Relaxed structures: RuNi4Al5

Films of RuNi4Al5 were cut with (100) or (110) faces. Each has the bulk's composition, and bare surfaces. Indices refer to the conventional cell of the ordered crystal (C2/m). On the cubic axes of the simpler crystal in which Ni and Ru aren't told apart, (100) is of the type {211} and (110) is of the type {321}. The in-plane lattice was held at the bulk's, and all atoms relaxed.

RuNi4Al5 (C2/m), relaxed in PBEsol:
{"group": "C2/m", "cell": {"a": 12.324, "b": 4.067, "c": 5.013, "beta": 106.18}, "sites": [["Al", "2c", 0, 0, 0.5], ["Al", "4i", 0.1025, 0.5, 0.8944], ["Al", "4i", 0.2026, 0, 0.3004], ["Ni", "4i", 0.1023, 0.5, 0.3912], ["Ni", "4i", 0.1961, 0, 0.7932], ["Ru", "2a", 0, 0, 0]]}

RuNi4Al5 (C2/m), relaxed in r2SCAN+rVV10:
{"group": "C2/m", "cell": {"a": 12.3, "b": 4.064, "c": 5.005, "beta": 106.13}, "sites": [["Al", "2c", 0, 0, 0.5], ["Al", "4i", 0.1027, 0.5, 0.8948], ["Al", "4i", 0.2026, 0, 0.3004], ["Ni", "4i", 0.1021, 0.5, 0.392], ["Ni", "4i", 0.1963, 0, 0.793], ["Ru", "2a", 0, 0, 0]]}

The (100) surface of RuNi4Al5 (C2/m), 11.8 Å film, relaxed in r2SCAN:
20
Lattice="5.0162 0 0 0 4.0714 0 0 0 23.7154" pbc="T T F"
Al 2.451 2.036 6.58
Ni 0.042 2.036 6.747
Al 4.156 0 7.606
Ni 1.603 0 7.69
Ru 3.277 2.036 8.912
Al 0.768 2.036 8.964
Al 2.388 0 10.092
Ni 4.877 0 10.107
Ni 1.588 2.036 11.25
Al 4.107 2.036 11.305
Al 0.772 0 12.411
Ni 3.291 0 12.466
Ni 0.002 2.036 13.608
Al 2.492 2.036 13.623
Ru 1.602 0 14.804
Al 4.111 0 14.751
Ni 3.276 2.036 16.025
Al 0.723 2.036 16.109
Ni 4.837 0 16.968
Al 2.428 0 17.135

The (100) surface of RuNi4Al5 (C2/m), 11.8 Å film, relaxed in PBEsol:
20
Lattice="5.0132 0 0 0 4.0674 0 0 0 23.7154" pbc="T T F"
Al 2.456 2.034 6.572
Ni 0.05 2.034 6.756
Al 4.16 0 7.608
Ni 1.608 0 7.69
Ru 3.279 2.034 8.911
Al 0.772 2.034 8.972
Al 2.386 0 10.091
Ni 4.87 0 10.106
Ni 1.596 2.034 11.254
Al 4.108 2.034 11.306
Al 0.768 0 12.41
Ni 3.28 0 12.461
Ni 0.006 2.034 13.609
Al 2.49 2.034 13.625
Al 4.104 0 14.744
Ru 1.597 0 14.805
Ni 3.268 2.034 16.025
Al 0.716 2.034 16.107
Ni 4.827 0 16.96
Al 2.42 0 17.144

The (100) surface of RuNi4Al5 (C2/m), 11.8 Å film, relaxed in r2SCAN+rVV10:
20
Lattice="5.0054 0 0 0 4.0636 0 0 0 23.7154" pbc="T T F"
Al 2.45 2.032 6.58
Ni 0.044 2.032 6.755
Al 4.147 0 7.612
Ni 1.6 0 7.7
Ru 3.27 2.032 8.917
Al 0.767 2.032 8.969
Al 2.382 0 10.096
Ni 4.867 0 10.11
Ni 1.586 2.032 11.253
Al 4.099 2.032 11.306
Al 0.77 0 12.41
Ni 3.283 0 12.463
Ni 0.002 2.032 13.606
Al 2.487 2.032 13.619
Al 4.102 0 14.746
Ru 1.599 0 14.799
Ni 3.269 2.032 16.015
Al 0.721 2.032 16.103
Ni 4.825 0 16.96
Al 2.419 0 17.135

The (110) surface of RuNi4Al5 (C2/m), 7.7 Å film, relaxed in r2SCAN:
20
Lattice="5.0162 0.0015 0 -1.7159 6.2608 0 0 0 19.9062" pbc="T T F"
Al 4.134 0.527 6.548
Ni 1.581 0.605 6.727
Al 2.472 2.727 7.168
Ni -0.043 2.647 7.41
Al 0.776 4.91 7.832
Ru 3.293 4.93 7.995
Ni 3.292 0.875 8.83
Al 0.801 0.933 8.86
Ni 1.617 3.162 9.577
Al 4.132 3.164 9.592
Ni -0.034 5.393 10.329
Al 2.468 5.393 10.315
Al 2.498 1.362 11.046
Ni 0.008 1.419 11.076
Ru 3.306 3.626 11.911
Al 0.808 3.646 12.075
Ni 1.626 5.908 12.496
Al -0.889 5.829 12.738
Ni 1.719 1.689 13.179
Al 4.181 1.769 13.358

The (110) surface of RuNi4Al5 (C2/m), 7.7 Å film, relaxed in PBEsol:
20
Lattice="5.0132 0.0001 0 -1.7166 6.2577 0 0 0 19.9062" pbc="T T F"
Al 4.135 0.514 6.541
Ni 1.579 0.597 6.737
Al 2.471 2.725 7.164
Ni -0.042 2.638 7.411
Al 0.778 4.899 7.832
Ru 3.295 4.923 7.998
Ni 3.292 0.867 8.822
Al 0.8 0.931 8.872
Ni 1.617 3.163 9.576
Al 4.131 3.158 9.593
Ni -0.037 5.387 10.33
Al 2.463 5.392 10.314
Al 2.497 1.362 11.035
Ni 0.004 1.426 11.084
Ru 3.298 3.627 11.909
Al 0.802 3.651 12.074
Ni 1.622 5.912 12.495
Al -0.891 5.825 12.742
Ni 1.717 1.695 13.169
Al 4.174 1.778 13.365

The (110) surface of RuNi4Al5 (C2/m), 7.7 Å film, relaxed in r2SCAN+rVV10:
20
Lattice="5.0054 0.0023 0 -1.7111 6.2467 0 0 0 19.9062" pbc="T T F"
Al 4.123 0.524 6.545
Ni 1.576 0.602 6.733
Al 2.467 2.723 7.166
Ni -0.043 2.64 7.414
Al 0.777 4.898 7.837
Ru 3.289 4.92 7.998
Ni 3.285 0.875 8.829
Al 0.8 0.931 8.864
Ni 1.615 3.156 9.577
Al 4.124 3.156 9.592
Ni -0.033 5.381 10.329
Al 2.462 5.383 10.314
Al 2.493 1.359 11.042
Ni 0.007 1.415 11.077
Ru 3.298 3.619 11.908
Al 0.805 3.639 12.069
Ni 1.624 5.897 12.492
Al -0.885 5.814 12.741
Ni 1.717 1.689 13.174
Al 4.175 1.769 13.362
